Relaxed structures: Cs2KCdF6

One point defect at a time was put into Cs2KCdF6: F vacancy (4-fold site); O interstitial. The perfect cell has 30 atoms. Its lattice was held, and the atoms relaxed.

Cs2KCdF6 (C2/m), relaxed in r2SCAN:
{"group": "C2/m", "cell": {"a": 11.375, "b": 6.568, "c": 6.567, "beta": 125.26}, "sites": [["Cd", "2d", 0, 0.5, 0.5], ["Cs", "4i", 0.25, 0, 0.75], ["F", "4i", 0.2293, 0.5, 0.7194], ["F", "8j", 0.005, 0.2706, 0.7343], ["K", "2a", 0, 0, 0]]}

A neutral F vacancy (4-fold site) in Cs2KCdF6 (C2/m), 30-atom cell, relaxed in PBEsol:
29
Lattice="-3.8022 0 5.3631 7.528 0 5.3624 5.6651 9.7836 -0.0004" pbc="T T T"
Cs 1.721 3.445 1.399
F 4.632 7.972 1.434
F 4.549 4.91 1.571
Cd 3.709 6.506 2.75
F 3.071 1.863 3.568
F 8.793 8.064 3.634
Cs -0.185 0.045 3.804
F 2.885 8.118 3.887
F -0.205 3.326 3.976
F 5.458 6.597 4.004
F 8.425 4.765 4.054
F 2.784 5.081 4.079
Cs 5.616 3.422 4.181
K 7.522 0.038 5.372
K 1.81 3.056 5.424
K 7.521 6.695 5.362
F 1.192 0.536 6.299
Cs 3.566 6.425 6.749
F 3.97 9.679 6.75
Cs 4.001 0.054 6.791
F 6.526 1.885 6.793
F 3.848 3.288 6.849
F 6.409 4.978 6.921
F 9.468 6.571 6.883
Cd -0.022 0.06 8.014
Cd 5.584 3.359 8.095
F 1.713 0.02 9.203
F 4.789 1.726 9.242
Cs 7.533 6.422 9.568

A neutral O interstitial in Cs2KCdF6 (C2/m), 30-atom cell, relaxed in PBEsol:
31
Lattice="-3.8022 0 5.3631 7.528 0 5.3624 5.6651 9.7836 -0.0004" pbc="T T T"
F 4.743 7.686 1.243
Cs 1.889 3.189 1.428
F 4.568 4.744 1.69
Cd 3.785 6.388 2.654
F 3.192 9.114 3.479
F 2.887 1.528 3.889
F 5.485 6.538 3.925
O 2.809 7.82 3.908
F -0.243 3.233 4.032
F 8.533 8.24 3.97
F 11.147 9.762 3.957
Cs 5.58 3.18 4.066
F 2.754 5.201 4.117
Cs 0.268 0.016 4.185
K 1.852 3.271 5.382
K 7.494 6.384 5.406
K 7.388 0.047 5.577
Cs 3.524 0.037 6.478
F 6.575 4.406 6.717
F 0.858 1.433 6.785
F 9.588 6.358 6.769
Cs 3.772 6.502 6.775
F 6.521 8.174 6.85
F 3.891 9.703 6.822
F 3.862 3.128 6.853
F 6.237 1.371 7.292
Cd 5.631 9.728 8.053
Cd 5.55 3.172 8.156
F 4.802 4.921 9.087
Cs 7.389 6.468 9.368
F 4.499 2.034 9.648
